Relaxed structures: BaCrP2O7

In BaCrP2O7, a fraction x of the Cr atoms was replaced by Mn. Every composition used one cell of 22 atoms with 2 of these sites, and the atoms and the lattice relaxed.

BaCrP2O7 (P-1), spin-polarized, relaxed in HSE06 (VASP):
{"group": "P-1", "cell": {"a": 5.363, "b": 7.464, "c": 7.595, "alpha": 103.49, "beta": 90.8, "gamma": 94.58}, "sites": [["Ba", "2i", 0.2121, 0.7764, 0.4307], ["Cr", "2i", 0.1929, 0.6481, 0.9012], ["O", "2i", 0.0799, 0.3193, 0.9066], ["O", "2i", 0.0821, 0.3895, 0.2991], ["O", "2i", 0.2276, 0.0108, 0.7556], ["O", "2i", 0.268, 0.1245, 0.0918], ["O", "2i", 0.2823, 0.1533, 0.4279], ["O", "2i", 0.4496, 0.6243, 0.7048], ["O", "2i", 0.4583, 0.7213, 0.1041], ["P", "2i", 0.2813, 0.1822, 0.9], ["P", "2i", 0.2979, 0.2653, 0.2872]]}

BaCrP2O7 (P-1), spin-polarized, relaxed in PBEsol (Quantum ESPRESSO):
{"group": "P-1", "cell": {"a": 5.323, "b": 7.43, "c": 7.569, "alpha": 103.44, "beta": 91.17, "gamma": 94.66}, "sites": [["Ba", "2i", 0.2063, 0.7752, 0.4276], ["Cr", "2i", 0.1913, 0.6483, 0.8998], ["O", "2i", 0.0788, 0.3242, 0.9111], ["O", "2i", 0.08, 0.3896, 0.3008], ["O", "2i", 0.2207, 0.0115, 0.751], ["O", "2i", 0.2694, 0.1182, 0.0926], ["O", "2i", 0.2887, 0.1535, 0.4335], ["O", "2i", 0.4433, 0.6208, 0.7039], ["O", "2i", 0.453, 0.7205, 0.1033], ["P", "2i", 0.2811, 0.1822, 0.9005], ["P", "2i", 0.3011, 0.2646, 0.2886]]}

BaCrP2O7 (P-1), spin-polarized, relaxed in r2SCAN (VASP):
{"group": "P-1", "cell": {"a": 5.358, "b": 7.331, "c": 7.591, "alpha": 103.46, "beta": 90.34, "gamma": 93.98}, "sites": [["Ba", "2i", 0.2208, 0.7715, 0.4273], ["Cr", "2i", 0.2036, 0.6479, 0.8997], ["O", "2i", 0.0661, 0.3883, 0.3008], ["O", "2i", 0.0701, 0.3146, 0.9077], ["O", "2i", 0.2332, 0.0013, 0.7585], ["O", "2i", 0.2653, 0.1188, 0.0953], ["O", "2i", 0.2767, 0.1531, 0.4328], ["O", "2i", 0.4646, 0.6166, 0.7032], ["O", "2i", 0.4658, 0.7198, 0.1016], ["P", "2i", 0.277, 0.1773, 0.9021], ["P", "2i", 0.2881, 0.2649, 0.2895]]}

Ba2MnCrP4O14 (P1), spin-polarized, relaxed in PBEsol (Quantum ESPRESSO):
22
Lattice="5.3615 0.0326 -0.0731 0.5017 7.3634 -0.0443 -0.0774 1.7401 7.3691" pbc="T T T"
O 5.056 2.595 0.648
O 1.87 6.653 0.617
P 3.929 1.528 0.695
Cr 4.644 4.961 0.654
O 2.55 2.204 0.779
O 4.176 0.469 1.732
O 3.251 5.099 2.088
P 1.953 5.924 2.064
O 0.705 5.017 2.174
O 1.945 7.003 3.129
Ba 1.184 2.418 3.154
O 3.84 2.104 4.129
Ba 4.585 6.728 4.088
O 5.091 4.114 5.033
O 2.549 4.056 5.095
P 3.837 3.222 5.162
O 1.587 8.554 5.483
O 3.229 6.879 6.532
O 3.901 2.511 6.616
Mn 1.173 4.381 6.619
P 1.861 7.583 6.584
O 0.729 6.493 6.694

Ba2MnCrP4O14 (P1), spin-polarized, relaxed in r2SCAN (VASP):
22
Lattice="5.3958 0.0207 -0.0443 0.4889 7.2868 -0.0357 -0.0419 1.7283 7.3879" pbc="T T T"
P 3.959 1.478 0.704
O 5.095 2.516 0.684
Cr 4.639 4.907 0.685
O 1.867 6.573 0.655
O 2.603 2.173 0.783
O 4.654 7.685 1.675
O 3.208 5.021 2.124
P 1.932 5.856 2.094
O 0.684 4.969 2.189
O 1.924 6.928 3.149
Ba 1.244 2.404 3.166
Ba 4.58 6.635 4.131
O 3.914 2.081 4.165
O 2.651 4.035 5.124
O 5.169 4.057 5.079
P 3.914 3.187 5.193
O 1.658 8.542 5.564
O 3.961 2.484 6.638
Mn 1.229 4.327 6.642
O 3.234 6.816 6.576
P 1.889 7.537 6.627
O 0.751 6.471 6.701

BaMnP2O7 (P-1), spin-polarized, relaxed in PBEsol (Quantum ESPRESSO) (doubtful: two programs disagree under PBEsol):
{"group": "P-1", "cell": {"a": 5.421, "b": 7.322, "c": 7.572, "alpha": 102.52, "beta": 91.67, "gamma": 93.82}, "sites": [["Ba", "2i", 0.21, 0.775, 0.4344], ["Mn", "2i", 0.201, 0.6183, 0.8971], ["O", "2i", 0.0734, 0.3897, 0.3048], ["O", "2i", 0.0981, 0.335, 0.9022], ["O", "2i", 0.2147, 0.0066, 0.7586], ["O", "2i", 0.269, 0.1248, 0.0942], ["O", "2i", 0.2899, 0.1477, 0.4323], ["O", "2i", 0.4487, 0.7307, 0.1095], ["O", "2i", 0.4579, 0.6135, 0.6985], ["P", "2i", 0.2871, 0.1816, 0.8989], ["P", "2i", 0.296, 0.2672, 0.2914]]}
